Computed properties of BiTaBr8 (P2/m)

This crystal was modelled from SbTaF8 (P2/m; itself made from VF4 by substitution) by replacing F by Br, then replacing Sb by Bi.

Method
We optimised the atoms and lattice with plane-wave PBE+D3(BJ) in our DFT code, keeping the symmetry. We then ran the hybrid HSE06@PBE (GPAW) on the result. For comparison we relaxed it with the machine-learned potential PET-OMat-S+D3(BJ).

Computing times, on virtual CPUs of a shared Intel Xeon (Granite Rapids) server
Method | k-points | One run
PBE+D3(BJ) (our DFT code) | 4×3×4 | 88 s on 1 CPU
r2SCAN+D3(BJ)-ATM (our DFT code) | 4×3×4 | 52 s on 1 CPU
HSE06@PBE (GPAW) | 2×2×2 | not given
PET-OMat-S+D3(BJ) | n/a | under 1 s on 1 CPU
One run is the wall time to compute the 10-atom cell from scratch, at fixed geometry with those k-points, plus any analysis of its bands, orbitals and charges, which differs between methods.

A machine-learned potential finds that this structure, once disturbed, distorts and gains at least 78 meV per atom. Spin-orbit coupling is left out of the properties listed below, though the crystal holds Bi. The formation energy's elemental references include the Br2 molecule.

Structure
{"space_group": "P2/m (No. 10)", "abc_angstrom": [6.211, 7.649, 6.747], "angles": [90, 92.56, 90], "sites": [["Br", "2n", 0.2521, 0.5, 0.3427], ["Br", "4o", 0.7223, 0.2337, 0.1904], ["Br", "2m", 0.2533, 0, 0.2753], ["Bi", "1b", 0, 0.5, 0], ["Ta", "1d", 0.5, 0, 0]]}

Stability
At 0 K, PBE+D3(BJ) finds a vibration that is very soft or unstable.

Properties
Band gap (eV): PBE+D3(BJ) gives 0.59, HSE06@PBE gives 1.50
Formation energy (eV/atom): PBE+D3(BJ) gives −0.981, PET-OMat-S+D3(BJ) gives −1.035
Volume per atom (Å³): PBE+D3(BJ) gives 32.02, PET-OMat-S+D3(BJ) gives 32.05
Bulk modulus (GPa): PBE+D3(BJ) gives 15, PET-OMat-S+D3(BJ) gives 14
Shear modulus (GPa): PBE+D3(BJ) gives 8, PET-OMat-S+D3(BJ) gives 7

In PBE+D3(BJ) the gap is nearly direct; the valence edge is mainly Br p.